Relaxed structures: MgGa6Al

One point defect at a time was put into MgGa6Al: Mg vacancy; Al vacancy. The perfect cell has 32 atoms. Its lattice was held, and the atoms relaxed.

MgGa6Al (P4/mmm), relaxed in r2SCAN:
{"group": "P4/mmm", "cell": {"a": 4.177, "c": 8.013}, "sites": [["Al", "1b", 0, 0, 0.5], ["Ga", "1c", 0.5, 0.5, 0], ["Ga", "1d", 0.5, 0.5, 0.5], ["Ga", "4i", 0, 0.5, 0.2557], ["Mg", "1a", 0, 0, 0]]}

MgGa6Al (P4/mmm), relaxed in PBEsol:
{"group": "P4/mmm", "cell": {"a": 4.227, "c": 7.844}, "sites": [["Al", "1b", 0, 0, 0.5], ["Ga", "1c", 0.5, 0.5, 0], ["Ga", "1d", 0.5, 0.5, 0.5], ["Ga", "4i", 0, 0.5, 0.2561], ["Mg", "1a", 0, 0, 0]]}

MgGa6Al (P4/mmm), relaxed in r2SCAN+SOC:
{"group": "P4/mmm", "cell": {"a": 4.178, "c": 8.011}, "sites": [["Al", "1b", 0, 0, 0.5], ["Ga", "1c", 0.5, 0.5, 0], ["Ga", "1d", 0.5, 0.5, 0.5], ["Ga", "4i", 0, 0.5, 0.2557], ["Mg", "1a", 0, 0, 0]]}

A neutral Mg vacancy in MgGa6Al (P4/mmm), 32-atom cell, relaxed in r2SCAN:
{"group": "I4/mmm", "cell": {"a": 8.354, "c": 16.026}, "sites": [["Al", "4d", 0, 0.5, 0.25], ["Al", "4e", 0, 0, 0.2464], ["Ga", "8f", 0.25, 0.25, 0.25], ["Ga", "8h", 0.242, 0.242, 0], ["Ga", "16n", 0, 0.2418, 0.1233], ["Ga", "16n", 0, 0.2498, 0.3703], ["Mg", "2b", 0, 0, 0.5], ["Mg", "4c", 0, 0.5, 0]]}

A neutral Mg vacancy in MgGa6Al (P4/mmm), 32-atom cell, relaxed in PBEsol:
{"group": "I4/mmm", "cell": {"a": 8.454, "c": 15.689}, "sites": [["Al", "4d", 0, 0.5, 0.25], ["Al", "4e", 0, 0, 0.249], ["Ga", "8f", 0.25, 0.25, 0.25], ["Ga", "8h", 0.245, 0.245, 0], ["Ga", "16n", 0, 0.2395, 0.1225], ["Ga", "16n", 0, 0.251, 0.3708], ["Mg", "2b", 0, 0, 0.5], ["Mg", "4c", 0, 0.5, 0]]}

A neutral Mg vacancy in MgGa6Al (P4/mmm), 32-atom cell, relaxed in r2SCAN+SOC:
{"group": "I4/mmm", "cell": {"a": 8.356, "c": 16.021}, "sites": [["Al", "4d", 0, 0.5, 0.25], ["Al", "4e", 0, 0, 0.2464], ["Ga", "8f", 0.25, 0.25, 0.25], ["Ga", "8h", 0.242, 0.242, 0], ["Ga", "16n", 0, 0.2417, 0.1232], ["Ga", "16n", 0, 0.2497, 0.3704], ["Mg", "2b", 0, 0, 0.5], ["Mg", "4c", 0, 0.5, 0]]}

A neutral Al vacancy in MgGa6Al (P4/mmm), 32-atom cell, relaxed in r2SCAN:
{"group": "I4/mmm", "cell": {"a": 8.354, "c": 16.026}, "sites": [["Al", "2b", 0, 0, 0.5], ["Al", "4c", 0, 0.5, 0], ["Ga", "8f", 0.25, 0.25, 0.25], ["Ga", "8h", 0.2407, 0.2407, 0], ["Ga", "16n", 0, 0.2429, 0.1198], ["Ga", "16n", 0, 0.2514, 0.3802], ["Mg", "4d", 0, 0.5, 0.25], ["Mg", "4e", 0, 0, 0.2521]]}

A neutral Al vacancy in MgGa6Al (P4/mmm), 32-atom cell, relaxed in PBEsol:
{"group": "I4/mmm", "cell": {"a": 8.454, "c": 15.689}, "sites": [["Al", "2b", 0, 0, 0.5], ["Al", "4c", 0, 0.5, 0], ["Ga", "8f", 0.25, 0.25, 0.25], ["Ga", "8h", 0.2427, 0.2427, 0], ["Ga", "16n", 0, 0.2418, 0.1191], ["Ga", "16n", 0, 0.2514, 0.3796], ["Mg", "4d", 0, 0.5, 0.25], ["Mg", "4e", 0, 0, 0.2522]]}

A neutral Al vacancy in MgGa6Al (P4/mmm), 32-atom cell, relaxed in r2SCAN+SOC:
{"group": "I4/mmm", "cell": {"a": 8.356, "c": 16.021}, "sites": [["Al", "2b", 0, 0, 0.5], ["Al", "4c", 0, 0.5, 0], ["Ga", "8f", 0.25, 0.25, 0.25], ["Ga", "8h", 0.2405, 0.2405, 0], ["Ga", "16n", 0, 0.2429, 0.1199], ["Ga", "16n", 0, 0.2513, 0.3802], ["Mg", "4d", 0, 0.5, 0.25], ["Mg", "4e", 0, 0, 0.2522]]}
